Relaxed structures: W3Si4

The amount of Zn in W3Si4 was varied, by putting it in place of one Si atom (10-fold site) in cells of 63, 35 and 14 atoms. In each cell the atoms and the lattice relaxed.

W3Si4 (I4/mmm), relaxed in rMS-RPBEl (VASP):
{"group": "I4/mmm", "cell": {"a": 3.181, "c": 19.069}, "sites": [["Si", "4e", 0, 0, 0.1406], ["Si", "4e", 0, 0, 0.431], ["W", "2a", 0, 0, 0], ["W", "4e", 0, 0, 0.2948]]}

Zn substituting for Si (10-fold site) in W3Si4 (I4/mmm), 2.78% Zn, relaxed in r2SCAN (our DFT code):
{"group": "I4mm", "cell": {"a": 9.546, "c": 19.031}, "sites": [["Si", "2a", 0, 0, 0.1006], ["Si", "2a", 0, 0, 0.5267], ["Si", "2a", 0, 0, 0.8072], ["Si", "8c", 0.1646, 0.1646, 0.3068], ["Si", "8c", 0.1663, 0.1663, 0.0268], ["Si", "8c", 0.1666, 0.1666, 0.7357], ["Si", "8c", 0.1669, 0.1669, 0.5977], ["Si", "8d", 0, 0.3298, 0.2352], ["Si", "8d", 0, 0.3333, 0.0975], ["Si", "8d", 0, 0.3334, 0.5263], ["Si", "8d", 0, 0.3339, 0.8066], ["W", "2a", 0, 0, 0.3763], ["W", "2a", 0, 0, 0.6666], ["W", "2a", 0, 0, 0.9618], ["W", "8c", 0.1667, 0.1667, 0.872], ["W", "8c", 0.1668, 0.1668, 0.4614], ["W", "8c", 0.1704, 0.1704, 0.165], ["W", "8d", 0, 0.3332, 0.9612], ["W", "8d", 0, 0.3335, 0.6666], ["W", "8d", 0, 0.3337, 0.372], ["Zn", "2a", 0, 0, 0.2372]]}

Zn substituting for Si (10-fold site) in W3Si4 (I4/mmm), 2.78% Zn, relaxed in PBEsol (our DFT code):
{"group": "I4mm", "cell": {"a": 9.513, "c": 19.056}, "sites": [["Si", "2a", 0, 0, 0.1006], ["Si", "2a", 0, 0, 0.5264], ["Si", "2a", 0, 0, 0.8074], ["Si", "8c", 0.1645, 0.1645, 0.3069], ["Si", "8c", 0.1663, 0.1663, 0.0267], ["Si", "8c", 0.1667, 0.1667, 0.7359], ["Si", "8c", 0.1668, 0.1668, 0.5975], ["Si", "8d", 0, 0.33, 0.2353], ["Si", "8d", 0, 0.3333, 0.0974], ["Si", "8d", 0, 0.3335, 0.5262], ["Si", "8d", 0, 0.334, 0.8068], ["W", "2a", 0, 0, 0.376], ["W", "2a", 0, 0, 0.6666], ["W", "2a", 0, 0, 0.9618], ["W", "8c", 0.1668, 0.1668, 0.8721], ["W", "8c", 0.1668, 0.1668, 0.4613], ["W", "8c", 0.1704, 0.1704, 0.165], ["W", "8d", 0, 0.3332, 0.9611], ["W", "8d", 0, 0.3335, 0.6666], ["W", "8d", 0, 0.3336, 0.3721], ["Zn", "2a", 0, 0, 0.2372]]}

Zn substituting for Si (10-fold site) in W3Si4 (I4/mmm), 2.78% Zn, relaxed in HSE06 (our DFT code):
{"group": "I4mm", "cell": {"a": 9.526, "c": 19.028}, "sites": [["Si", "2a", 0, 0, 0.1007], ["Si", "2a", 0, 0, 0.5265], ["Si", "2a", 0, 0, 0.8074], ["Si", "8c", 0.1648, 0.1648, 0.3071], ["Si", "8c", 0.1664, 0.1664, 0.0267], ["Si", "8c", 0.1666, 0.1666, 0.7355], ["Si", "8c", 0.167, 0.167, 0.5978], ["Si", "8d", 0, 0.3298, 0.235], ["Si", "8d", 0, 0.3333, 0.0977], ["Si", "8d", 0, 0.3333, 0.5262], ["Si", "8d", 0, 0.334, 0.8067], ["W", "2a", 0, 0, 0.3764], ["W", "2a", 0, 0, 0.6666], ["W", "2a", 0, 0, 0.962], ["W", "8c", 0.1667, 0.1667, 0.8721], ["W", "8c", 0.1668, 0.1668, 0.4614], ["W", "8c", 0.1706, 0.1706, 0.1648], ["W", "8d", 0, 0.3332, 0.9611], ["W", "8d", 0, 0.3336, 0.6666], ["W", "8d", 0, 0.3338, 0.372], ["Zn", "2a", 0, 0, 0.2371]]}

Zn substituting for Si (10-fold site) in W3Si4 (I4/mmm), 5% Zn, relaxed in r2SCAN (our DFT code):
{"group": "I4", "cell": {"a": 7.126, "c": 19.009}, "sites": [["Si", "2a", 0, 0, 0.1659], ["Si", "2a", 0, 0, 0.4603], ["Si", "2a", 0, 0, 0.7402], ["Si", "8c", 0.0986, 0.2973, 0.9599], ["Si", "8c", 0.0998, 0.2996, 0.2399], ["Si", "8c", 0.1001, 0.3, 0.6693], ["Si", "8c", 0.1046, 0.3017, 0.5313], ["W", "2a", 0, 0, 0.3051], ["W", "2a", 0, 0, 0.6002], ["W", "2a", 0, 0, 0.8896], ["W", "8c", 0.0995, 0.2997, 0.394], ["W", "8c", 0.1006, 0.3006, 0.8062], ["W", "8c", 0.1028, 0.3064, 0.1017], ["Zn", "2a", 0, 0, 0.0292]]}

Zn substituting for Si (10-fold site) in W3Si4 (I4/mmm), 5% Zn, relaxed in PBEsol (our DFT code):
{"group": "I4", "cell": {"a": 7.1, "c": 19.039}, "sites": [["Si", "2a", 0, 0, 0.1659], ["Si", "2a", 0, 0, 0.4601], ["Si", "2a", 0, 0, 0.7405], ["Si", "8c", 0.0985, 0.297, 0.9597], ["Si", "8c", 0.0998, 0.2996, 0.2401], ["Si", "8c", 0.1003, 0.3, 0.6695], ["Si", "8c", 0.1042, 0.3016, 0.5311], ["W", "2a", 0, 0, 0.3051], ["W", "2a", 0, 0, 0.6002], ["W", "2a", 0, 0, 0.8898], ["W", "8c", 0.0994, 0.2997, 0.394], ["W", "8c", 0.1006, 0.3006, 0.8061], ["W", "8c", 0.1027, 0.3062, 0.1016], ["Zn", "2a", 0, 0, 0.0292]]}

Zn substituting for Si (10-fold site) in W3Si4 (I4/mmm), 5% Zn, relaxed in HSE06 (our DFT code):
{"group": "I4", "cell": {"a": 7.115, "c": 18.985}, "sites": [["Si", "2a", 0, 0, 0.1657], ["Si", "2a", 0, 0, 0.4603], ["Si", "2a", 0, 0, 0.7402], ["Si", "8c", 0.0987, 0.2976, 0.9597], ["Si", "8c", 0.0998, 0.2996, 0.24], ["Si", "8c", 0.0999, 0.3001, 0.6692], ["Si", "8c", 0.1046, 0.3016, 0.5315], ["W", "2a", 0, 0, 0.3052], ["W", "2a", 0, 0, 0.6002], ["W", "2a", 0, 0, 0.8892], ["W", "8c", 0.0995, 0.2996, 0.3939], ["W", "8c", 0.1006, 0.3007, 0.8063], ["W", "8c", 0.103, 0.3067, 0.1018], ["Zn", "2a", 0, 0, 0.0293]]}

Zn substituting for Si (10-fold site) in W3Si4 (I4/mmm), 12.5% Zn, relaxed in r2SCAN (our DFT code):
14
Lattice="3.1903 3.1903 0 3.1906 -3.1906 0 1.5952 1.5952 -9.5393" pbc="T T T"
W 1.595 1.595 -9.472
W 4.786 1.595 -9.472
Si 3.19 3.19 -8.262
Si 3.19 0 -8.209
Si 1.595 1.595 -6.882
Si 4.786 1.595 -6.876
W 3.19 0 -5.585
W 3.19 3.19 -5.587
W 1.595 1.595 -4.039
W 4.786 1.595 -3.952
Si 3.19 0 -2.661
Si 3.19 3.19 -2.659
Zn 1.595 1.595 -1.378
Si 4.786 1.595 -1.282

Zn substituting for Si (10-fold site) in W3Si4 (I4/mmm), 12.5% Zn, relaxed in PBEsol (our DFT code):
14
Lattice="3.1782 3.1782 0 3.1784 -3.1784 0 1.5891 1.5891 -9.5487" pbc="T T T"
W 1.589 1.589 -9.484
W 4.767 1.589 -9.483
Si 3.178 3.178 -8.268
Si 3.178 0 -8.215
Si 1.589 1.589 -6.885
Si 4.767 1.589 -6.88
W 3.178 0 -5.592
W 3.178 3.178 -5.595
W 1.589 1.589 -4.04
W 4.767 1.589 -3.955
Si 3.178 0 -2.664
Si 3.178 3.178 -2.662
Zn 1.589 1.589 -1.381
Si 4.767 1.589 -1.287

Zn substituting for Si (10-fold site) in W3Si4 (I4/mmm), 12.5% Zn, relaxed in rMS-RPBEl (VASP):
14
Lattice="3.1872 3.1872 0 3.187 -3.187 0 1.5936 1.5936 -9.576" pbc="T T T"
W 1.594 1.594 -9.51
W 4.781 1.594 -9.509
Si 3.187 3.187 -8.291
Si 3.187 0 -8.237
Si 1.594 1.594 -6.905
Si 4.781 1.594 -6.9
W 3.187 0 -5.607
W 3.187 3.187 -5.61
W 1.594 1.594 -4.056
W 4.781 1.594 -3.966
Si 3.187 0 -2.671
Si 3.187 3.187 -2.669
Zn 1.594 1.594 -1.388
Si 4.781 1.594 -1.29

Zn substituting for Si (10-fold site) in W3Si4 (I4/mmm), 12.5% Zn, relaxed in HSE06 (our DFT code):
14
Lattice="3.1877 3.1877 0 3.1879 -3.1879 0 1.5938 1.5938 -9.5293" pbc="T T T"
W 1.594 1.594 -9.456
W 4.782 1.594 -9.456
Si 3.188 3.188 -8.256
Si 3.188 0 -8.2
Si 1.594 1.594 -6.873
Si 4.782 1.594 -6.867
W 3.188 0 -5.573
W 3.188 3.188 -5.576
W 1.594 1.594 -4.044
W 4.782 1.594 -3.953
Si 3.188 0 -2.665
Si 3.188 3.188 -2.664
Zn 1.594 1.594 -1.374
Si 4.782 1.594 -1.276
